Relaxed structures from a DFT study of H on O's site in In2O3 (Ia-3)

They can include metastable forms and reference structures, such as a clean host or a free molecule. Learned potentials proposed many of the starting structures, and made any amorphous part.

A periodic cell (HIn32O47, charge +1), relaxed in r2SCAN:
80
Lattice="0 0 -10.1568 0 10.1568 0 10.1568 0 0" pbc="T T T"
In 0.002 5.072 -10.155
In 7.622 7.263 -10.155
In 2.56 7.942 -10.132
In 5.101 10.144 -10.144
O 3.639 1.332 -9.207
O 6.51 3.736 -9.198
O 1.427 6.413 -9.187
O 8.741 8.81 -9.198
O 9.203 1.415 -8.822
O 0.979 3.635 -8.823
O 6.048 6.5 -8.817
O 4.114 8.734 -8.805
O 6.428 0.971 -8.739
O 3.736 4.102 -8.741
O 8.82 6.036 -8.734
O 1.341 9.204 -8.731
In 5.087 2.544 -7.988
In 0 7.607 -7.975
In 2.205 5.082 -7.626
In 7.273 5.076 -7.623
In 7.956 10.143 -7.633
In 2.884 10.153 -7.62
In 10.147 2.546 -7.277
In 5.081 7.611 -7.275
O 8.81 4.105 -6.499
O 3.736 6.048 -6.501
O 6.417 9.188 -6.504
O 1.355 0.981 -6.424
O 4.133 1.415 -6.449
O 6.037 3.653 -6.427
O 0.974 6.511 -6.421
O 9.178 8.712 -6.433
O 6.507 6.418 -6.051
O 8.742 1.331 -6.04
O 1.418 3.738 -6.044
O 3.643 8.819 -6.041
In 2.622 2.248 -5.165
In 7.601 2.876 -5.09
In 5.09 5.092 -5.08
In 10.148 5.098 -5.089
In 2.539 7.282 -5.079
In 7.604 7.955 -5.08
In 5.069 10.148 -5.084
In 10.13 10.109 -5.123
O 6.462 1.342 -4.114
O 3.662 3.751 -4.113
O 8.728 6.42 -4.104
O 1.421 8.887 -4.093
O 9.219 3.621 -3.755
O 3.627 1.002 -3.684
H 0.821 1.488 -3.748
O 6.434 4.106 -3.661
O 1.34 6.079 -3.659
O 4.11 6.511 -3.738
O 6.04 8.739 -3.738
O 8.822 9.201 -3.661
In 5.075 2.55 -2.878
In 10.145 7.618 -2.871
In 7.263 0.001 -2.543
In 2.88 5.096 -2.539
In 7.965 5.073 -2.539
In 2.258 10.078 -2.497
In 10.139 2.554 -2.19
In 5.104 7.596 -2.192
O 8.827 0.968 -1.445
O 4.105 3.658 -1.351
O 1.339 4.102 -1.439
O 6.428 6.035 -1.424
O 3.776 9.164 -1.409
O 6.043 1.419 -1.347
O 9.194 6.494 -1.34
O 0.989 8.713 -1.331
O 1.432 1.333 -1.087
O 8.735 3.732 -0.976
O 3.66 6.415 -0.968
O 6.521 8.81 -0.972
In 7.62 2.195 -0.006
In 2.544 2.878 -0.022
In 5.081 5.075 -0.002
In 0.001 10.148 -0.015

A periodic cell (HIn64O95, charge +1), relaxed in r2SCAN:
160
Lattice="-10.1568 -10.1568 0 -10.1568 0 -10.1568 0 -10.1568 -10.1568" pbc="T T T"
O -11.582 -11.495 -19.344
O -14.267 -13.807 -18.973
O -16.577 -16.203 -18.889
In -13.039 -15.231 -17.776
In -12.363 -10.157 -17.782
In -15.237 -12.694 -17.43
In -10.168 -7.605 -17.433
O -16.579 -14.263 -16.656
O -13.896 -11.118 -16.659
O -16.178 -18.895 -16.598
O -14.276 -16.653 -16.578
O -11.134 -11.588 -16.582
O -8.797 -9.171 -16.575
O -18.895 -16.575 -16.199
O -13.809 -13.887 -16.208
O -11.564 -8.818 -16.192
In -10.18 -10.191 -15.269
In -7.533 -7.904 -15.324
In -12.707 -17.427 -15.238
In -15.225 -15.215 -15.234
In -10.163 -15.224 -15.236
In -17.778 -13.03 -15.233
In -12.708 -12.351 -15.234
O -13.857 -18.964 -14.265
O -16.655 -16.562 -14.269
O -11.586 -13.879 -14.261
O -8.732 -11.425 -14.251
O -13.811 -8.812 -14.271
O -11.133 -16.65 -13.897
O -16.206 -13.803 -13.893
O -14.264 -11.575 -13.895
H -9.346 -8.681 -13.902
O -11.098 -6.53 -13.909
O -13.898 -16.198 -13.811
O -18.98 -14.262 -13.813
O -8.817 -14.226 -13.811
O -11.487 -11.104 -13.813
O -6.534 -9.15 -13.839
In -15.242 -17.758 -13.031
In -10.171 -12.692 -13.028
In -17.438 -15.216 -12.695
In -12.358 -15.231 -12.693
In -13.05 -10.15 -12.698
In -7.904 -10.23 -12.655
In -2.891 -10.152 -12.695
In -12.35 -5.078 -12.699
In -10.161 -17.767 -12.355
In -15.239 -12.688 -12.351
In -5.058 -12.714 -12.352
In -10.176 -7.605 -12.352
O -11.511 -19.335 -11.58
O -8.82 -16.193 -11.584
O -13.9 -14.261 -11.583
O -16.58 -11.118 -11.581
O -6.385 -11.146 -11.57
O -11.483 -9.187 -11.601
O -8.824 -6.058 -11.596
O -11.131 -13.805 -11.493
O -19.35 -11.573 -11.492
O -9.171 -11.595 -11.493
O -14.262 -8.725 -11.5
O -4.128 -8.731 -11.5
O -6.06 -6.491 -11.506
O -11.122 -3.657 -11.5
O -8.723 -8.822 -11.242
O -11.585 -16.571 -11.125
O -16.668 -13.886 -11.125
O -6.498 -13.897 -11.125
O -13.809 -11.491 -11.128
O -3.645 -11.5 -11.125
O -11.58 -6.423 -11.136
In -10.165 -20.304 -10.159
In -7.62 -17.426 -10.161
In -15.241 -15.226 -10.157
In -10.163 -15.234 -10.154
In -12.702 -13.037 -10.155
In -17.779 -12.342 -10.155
In -15.238 -10.153 -10.16
In -10.155 -10.162 -10.167
In -12.694 -7.961 -10.16
In -2.547 -7.951 -10.159
In -7.619 -7.273 -10.172
In -15.233 -5.08 -10.157
In -10.156 -5.076 -10.158
In -12.692 -2.885 -10.156
In -7.602 -12.37 -10.136
In -5.064 -10.162 -10.143
O -8.738 -13.893 -9.186
O -11.579 -11.495 -9.196
O -16.663 -8.812 -9.184
O -6.522 -8.819 -9.209
O -13.801 -6.415 -9.194
O -3.663 -6.414 -9.192
O -8.733 -3.732 -9.188
O -9.186 -16.657 -8.807
O -14.27 -13.806 -8.816
O -16.208 -11.578 -8.814
O -6.046 -11.576 -8.809
O -11.114 -8.734 -8.832
O -0.974 -8.729 -8.805
O -9.187 -6.511 -8.831
O -11.501 -14.264 -8.728
O -8.814 -11.119 -8.746
O -13.888 -9.187 -8.74
O -3.742 -9.177 -8.73
O -6.427 -6.044 -8.74
O -11.495 -4.11 -8.734
O -8.825 -0.95 -8.716
In -10.162 -12.691 -7.963
In -15.22 -7.609 -7.981
In -5.093 -7.61 -7.968
In -10.159 -2.541 -7.968
In -7.957 -15.223 -7.624
In -17.431 -10.157 -7.622
In -12.353 -10.157 -7.622
In -7.282 -10.15 -7.616
In -7.963 -5.074 -7.62
In -2.889 -5.074 -7.62
In -10.162 -7.613 -7.277
In -5.082 -2.54 -7.276
O -13.901 -11.124 -6.507
O -8.825 -9.181 -6.504
O -11.502 -6.043 -6.504
O -1.347 -6.047 -6.498
O -6.423 -4.103 -6.504
O -9.188 -13.807 -6.423
O -11.13 -11.579 -6.422
O -6.055 -8.726 -6.427
O -4.115 -6.5 -6.425
O -9.189 -3.635 -6.414
O -11.595 -8.812 -6.05
O -8.739 -6.408 -6.051
O -6.507 -11.493 -6.049
O -3.657 -3.735 -6.046
O -6.516 -1.332 -6.042
In -10.166 -15.214 -5.086
In -12.701 -12.349 -5.081
In -10.163 -10.151 -5.079
In -5.087 -10.15 -5.081
In -7.624 -7.952 -5.08
In -2.553 -7.273 -5.087
In -5.082 -5.075 -5.081
In -7.618 -2.874 -5.078
In -5.086 -0.007 -5.081
O -8.74 -11.492 -4.107
O -6.506 -6.41 -4.111
O -1.43 -3.739 -4.108
O -11.511 -11.122 -3.656
O -6.423 -9.179 -3.656
O -9.195 -8.725 -3.739
O -3.727 -6.046 -3.659
O -6.05 -3.645 -3.739
O -4.124 -1.414 -3.738
In -10.162 -12.687 -2.879
In -5.081 -7.611 -2.884
In -7.965 -10.148 -2.54
In -7.278 -5.071 -2.541
O -3.73 -4.116 -1.422
O -6.05 -6.501 -1.343
O -8.741 -8.808 -0.969

A periodic cell (HIn32O47, charge +1), relaxed in HSE06:
80
Lattice="0 0 -10.1568 0 10.1568 0 10.1568 0 0" pbc="T T T"
In 0.002 5.075 -10.154
In 2.557 7.941 -10.134
In 5.096 10.146 -10.149
O 3.642 1.334 -9.203
O 6.508 3.734 -9.196
O 1.424 6.416 -9.181
O 8.742 8.809 -9.193
O 9.2 1.413 -8.819
O 0.98 3.64 -8.82
O 6.052 6.496 -8.817
O 4.111 8.734 -8.806
O 6.427 0.971 -8.744
O 3.737 4.101 -8.744
O 8.818 6.041 -8.737
O 1.342 9.2 -8.732
In 5.089 2.546 -7.989
In -0.001 7.608 -7.973
In 2.206 5.082 -7.626
In 7.275 5.074 -7.622
In 7.956 10.145 -7.633
In 2.883 10.151 -7.623
In 10.149 2.544 -7.274
In 5.082 7.61 -7.277
O 4.134 1.41 -6.455
O 8.813 4.102 -6.496
O 3.737 6.052 -6.5
O 6.42 9.183 -6.503
O 1.359 0.982 -6.416
O 6.045 3.653 -6.428
O 0.976 6.507 -6.42
O 9.175 8.716 -6.433
O 6.505 6.419 -6.054
O 8.743 1.332 -6.043
O 1.421 3.736 -6.049
O 3.648 8.819 -6.045
In 2.633 2.25 -5.176
In 7.605 2.876 -5.086
In 5.092 5.091 -5.082
In 10.153 5.094 -5.085
In 2.541 7.283 -5.079
In 7.604 7.954 -5.079
In 5.071 10.145 -5.085
In 10.127 10.109 -5.123
O 6.456 1.343 -4.112
O 3.668 3.749 -4.114
O 8.734 6.42 -4.103
O 1.419 8.889 -4.09
O 3.618 1.004 -3.691
H 0.817 1.475 -3.744
O 9.215 3.629 -3.749
O 6.435 4.103 -3.663
O 1.344 6.085 -3.66
O 4.108 6.506 -3.737
O 6.043 8.741 -3.736
O 8.819 9.195 -3.664
In 5.074 2.55 -2.879
In 10.146 7.619 -2.87
In 7.265 0.001 -2.543
In 2.879 5.093 -2.54
In 7.964 5.076 -2.54
In 2.254 10.081 -2.494
In 10.134 2.555 -2.187
In 5.101 7.597 -2.194
O 8.823 0.97 -1.437
O 6.045 1.417 -1.351
O 4.102 3.66 -1.353
O 1.339 4.1 -1.432
O 6.428 6.039 -1.423
O 3.772 9.162 -1.409
O 9.19 6.493 -1.342
O 0.989 8.716 -1.33
O 1.428 1.335 -1.088
O 8.736 3.733 -0.976
O 3.661 6.415 -0.97
O 6.515 8.809 -0.975
In 7.619 2.193 -0.005
In 2.544 2.877 -0.019
In 5.082 5.075 -0.002
In 7.621 7.266 0.001
In -0.001 10.148 -0.013

A periodic cell (HIn32O47, net moment 1 μB), relaxed in HSE06:
80
Lattice="0 0 -10.1568 0 10.1568 0 10.1568 0 0" pbc="T T T"
In 2.558 7.94 -10.133
In 5.099 10.145 -10.146
O 3.638 1.333 -9.208
O 6.506 3.738 -9.198
O 1.424 6.415 -9.185
O 8.741 8.81 -9.195
O 9.199 1.415 -8.824
O 0.98 3.639 -8.824
O 6.05 6.498 -8.819
O 4.111 8.735 -8.808
O 6.427 0.974 -8.744
O 3.735 4.101 -8.744
O 8.818 6.042 -8.738
O 1.341 9.203 -8.735
In 5.088 2.546 -7.99
In 0 7.609 -7.976
In 2.205 5.084 -7.629
In 7.274 5.077 -7.625
In 7.953 10.146 -7.635
In 2.883 10.152 -7.624
In 10.146 2.547 -7.279
In 5.08 7.611 -7.279
O 4.135 1.411 -6.456
O 8.81 4.103 -6.498
O 3.734 6.052 -6.501
O 6.418 9.184 -6.504
O 1.357 0.986 -6.422
O 6.041 3.655 -6.429
O 0.973 6.507 -6.422
O 9.172 8.713 -6.436
O 6.504 6.419 -6.056
O 8.744 1.333 -6.044
O 1.418 3.738 -6.047
O 3.643 8.82 -6.046
In 2.635 2.254 -5.182
In 7.6 2.877 -5.091
In 5.089 5.092 -5.083
In 10.148 5.096 -5.088
In 2.537 7.284 -5.082
In 7.602 7.953 -5.081
In 5.069 10.147 -5.088
In 10.127 10.105 -5.129
O 6.457 1.343 -4.113
O 3.663 3.749 -4.114
O 8.73 6.419 -4.104
O 1.418 8.89 -4.089
H 0.793 1.499 -3.751
O 3.617 1.005 -3.693
O 9.212 3.626 -3.749
O 6.433 4.103 -3.665
O 1.339 6.084 -3.662
O 4.104 6.508 -3.741
O 6.04 8.742 -3.74
O 8.82 9.198 -3.665
In 5.073 2.55 -2.88
In 10.144 7.619 -2.87
In 7.262 0 -2.544
In 2.878 5.095 -2.542
In 7.961 5.076 -2.54
In 2.263 10.075 -2.494
In 10.128 2.564 -2.178
In 5.102 7.596 -2.197
O 8.822 0.973 -1.442
O 6.044 1.417 -1.351
O 4.101 3.658 -1.355
O 1.338 4.103 -1.437
O 6.425 6.039 -1.425
O 3.776 9.16 -1.409
O 9.189 6.495 -1.343
O 0.991 8.717 -1.332
O 1.428 1.334 -1.099
O 8.728 3.738 -0.974
O 3.66 6.416 -0.973
O 6.517 8.81 -0.977
In 7.616 2.197 -0.006
In 2.543 2.878 -0.023
In 0 5.075 0
In 5.079 5.076 -0.004
In 7.62 7.266 0
In 10.155 10.149 -0.015

A periodic cell (HIn32O47, charge +1), relaxed in DD-RSH-CAM:
80
Lattice="0 0 -10.1568 0 10.1568 0 10.1568 0 0" pbc="T T T"
In 0.001 5.08 -10.151
In 2.557 7.942 -10.135
In 5.095 10.146 -10.15
O 3.648 1.339 -9.203
O 6.5 3.731 -9.193
O 1.42 6.421 -9.179
O 8.748 8.804 -9.192
O 6.429 0.971 -8.751
O 9.197 1.408 -8.814
O 0.981 3.648 -8.816
O 6.054 6.489 -8.813
O 4.11 8.738 -8.804
O 3.734 4.1 -8.75
O 8.812 6.045 -8.741
O 1.347 9.197 -8.739
In 5.09 2.546 -7.991
In 0 7.606 -7.976
In 2.206 5.084 -7.627
In 7.275 5.074 -7.622
In 2.888 10.149 -7.625
In 7.955 10.144 -7.636
In 10.15 2.544 -7.273
In 5.082 7.608 -7.277
O 4.14 1.399 -6.464
O 8.811 4.099 -6.489
O 3.734 6.053 -6.495
O 6.424 9.178 -6.499
O 1.366 0.982 -6.41
O 6.049 3.658 -6.432
O 0.978 6.5 -6.424
O 9.167 8.714 -6.445
O 1.419 3.732 -6.053
O 6.498 6.422 -6.056
O 8.75 1.334 -6.047
O 3.655 8.813 -6.047
In 2.651 2.253 -5.193
In 7.608 2.878 -5.085
In 5.093 5.09 -5.083
In 10.155 5.091 -5.083
In 2.542 7.279 -5.081
In 7.603 7.951 -5.08
In 5.075 10.143 -5.088
In 10.123 10.091 -5.141
O 6.45 1.347 -4.111
O 3.678 3.745 -4.115
O 8.741 6.423 -4.102
O 1.413 8.887 -4.088
O 3.613 1.005 -3.699
H 0.809 1.476 -3.738
O 9.212 3.638 -3.735
O 6.441 4.102 -3.669
O 1.349 6.088 -3.666
O 4.108 6.499 -3.734
O 6.046 8.746 -3.733
O 8.815 9.191 -3.674
In 5.076 2.551 -2.881
In 10.147 7.618 -2.872
In 7.264 -0.001 -2.543
In 2.883 5.093 -2.541
In 7.962 5.08 -2.538
In 2.257 10.078 -2.49
In 10.118 2.573 -2.154
In 5.1 7.598 -2.193
O 8.815 0.973 -1.425
O 6.048 1.411 -1.356
O 4.101 3.665 -1.357
O 1.344 4.106 -1.42
O 6.429 6.044 -1.416
O 3.768 9.159 -1.402
O 9.187 6.49 -1.345
O 0.991 8.723 -1.334
O 1.42 1.34 -1.091
O 8.729 3.741 -0.964
O 3.667 6.419 -0.973
O 6.508 8.805 -0.977
In 7.614 2.193 -0.001
In 2.545 2.882 -0.018
In 5.082 5.076 -0.003
In 7.62 7.265 0.001
In 10.155 10.146 -0.011

A periodic cell (HIn32O47, net moment 1 μB), relaxed in DD-RSH-CAM:
80
Lattice="0 0 -10.1568 0 10.1568 0 10.1568 0 0" pbc="T T T"
In 0 5.082 -10.152
In 5.093 10.146 -10.153
In 2.556 7.941 -10.136
O 3.645 1.338 -9.204
O 6.499 3.732 -9.195
O 1.417 6.422 -9.179
O 8.748 8.807 -9.192
O 6.427 0.973 -8.753
O 9.196 1.409 -8.818
O 0.979 3.648 -8.819
O 6.054 6.49 -8.815
O 4.108 8.739 -8.808
O 3.733 4.1 -8.749
O 8.813 6.046 -8.744
O 1.345 9.198 -8.74
In 5.09 2.547 -7.992
In 10.154 7.608 -7.974
In 2.205 5.086 -7.629
In 7.275 5.075 -7.624
In 2.886 10.148 -7.627
In 7.951 10.146 -7.638
In 10.149 2.545 -7.275
In 5.081 7.61 -7.281
O 4.136 1.404 -6.463
O 8.811 4.099 -6.489
O 3.733 6.054 -6.497
O 6.422 9.18 -6.499
O 1.365 0.983 -6.415
O 6.049 3.659 -6.432
O 0.976 6.5 -6.424
O 9.17 8.722 -6.44
O 8.748 1.334 -6.05
O 1.421 3.733 -6.054
O 6.498 6.422 -6.059
O 3.652 8.814 -6.05
In 2.646 2.253 -5.192
In 7.606 2.877 -5.086
In 5.093 5.093 -5.085
In 10.155 5.091 -5.084
In 2.542 7.281 -5.082
In 7.601 7.952 -5.082
In 5.072 10.143 -5.089
In 10.125 10.103 -5.131
O 6.448 1.347 -4.113
O 3.676 3.745 -4.118
O 8.739 6.423 -4.104
O 1.411 8.886 -4.089
O 3.61 1.005 -3.702
H 0.782 1.479 -3.737
O 9.208 3.642 -3.736
O 6.438 4.101 -3.671
O 1.346 6.088 -3.667
O 4.105 6.499 -3.735
O 6.043 8.747 -3.735
O 8.813 9.191 -3.674
In 5.074 2.551 -2.882
In 10.146 7.62 -2.873
In 7.264 0.001 -2.545
In 2.879 5.092 -2.543
In 7.959 5.082 -2.542
In 2.252 10.082 -2.496
In 10.124 2.566 -2.169
In 5.098 7.598 -2.196
O 8.814 0.979 -1.428
O 6.045 1.411 -1.358
O 4.098 3.665 -1.359
O 1.339 4.103 -1.423
O 6.428 6.045 -1.42
O 3.764 9.161 -1.408
O 9.186 6.491 -1.347
O 0.992 8.724 -1.336
O 1.42 1.34 -1.093
O 8.733 3.737 -0.973
O 3.665 6.418 -0.975
O 6.509 8.808 -0.98
In 7.612 2.194 -0.004
In 2.545 2.881 -0.021
In 5.08 5.077 -0.004
In 7.618 7.268 -0.001
In 10.153 10.147 -0.014
